Orthorhombic AlSc2In from first principles

AlSc2In was built from MgSc2In (Pmmm) by replacing Mg by Al.

How was it computed?
We optimised the atoms and lattice with plane-wave r2SCAN in our DFT code, keeping the symmetry. For comparison we relaxed it with the hybrid HSE06 (our DFT code).

Computing times, on virtual CPUs of a shared AMD EPYC server
Method | k-points | One run
r2SCAN (our DFT code) | 11×8×5 | 20 s on 1 CPU
MS-B86bl (VASP) | 11×8×5 | not given
MS2 (GPAW) | 11×8×5 | not given
HSE06 (our DFT code) | 9×7×4 | 31 s on 2 CPUs
HSE12s (our DFT code) | 9×7×4 | 32 s on 2 CPUs
One run is the wall time to compute the 4-atom cell from scratch, at fixed geometry with those k-points, plus any analysis of its bands, orbitals and charges, which differs between methods.

The plasma energy is the unscreened one, from the bands' slopes on the Fermi surface, which was sampled on a fine grid of its own, and not on the k-mesh. It is not the plasmon's energy, which is shifted by transitions between bands. Among metals that have been measured, Drude fits to optical data mostly come within 10% of such values for simple and noble metals. They are up to about 40% lower for transition metals and their compounds, and lower still for strongly correlated ones. The mean over directions is a root mean square. The resistivity is only the part that phonons cause in a perfect, ordered crystal, by the Boltzmann equation with harmonic phonons and no thermal expansion. In tests, half of 74 compounds measured 1.1 to 2 times r2SCAN's value, or 1.2 to 2.1 times PBEsol's, in part from their defects. A quarter measured more, carbides often several times as much, and a few about a third less than was computed. The mean over directions is the inverse of the mean conductivity, and is near a polycrystal's value. HSE06 tends to make a metal's bands too wide and its moments too large, so a GGA is often nearer to measurement.

What does the calculation predict?
Formation energy (eV/atom): r2SCAN gives −0.508, HSE06 gives −0.488
Volume per atom (Å³): r2SCAN gives 20.77, HSE06 gives 20.86
Resistivity from phonons at 300 K (mean over directions), in μΩ cm: r2SCAN gives 26.4
Drude plasma energy (mean over directions), in eV: r2SCAN gives 3.59

It has no band gap in r2SCAN, and the states at the Fermi level are mainly Sc d. It has none in HSE06 or HSE12s either.

What is known of its stability?
At 0 K, r2SCAN finds no imaginary vibration in a supercell of 96 atoms, though the machine-learned potential MACE-MPA-0 finds it unstable, with imaginary vibration in a supercell of 64 atoms (down to 35i cm⁻¹).

Where are the atoms?
Orthorhombic, Pmmm (No. 47), with a = 3.147 Å, b = 4.214 Å, c = 6.266 Å
Al 1f (1/2, 1/2, 0)
Sc 2q (0, 0, 0.241)
In 1h (1/2, 1/2, 1/2)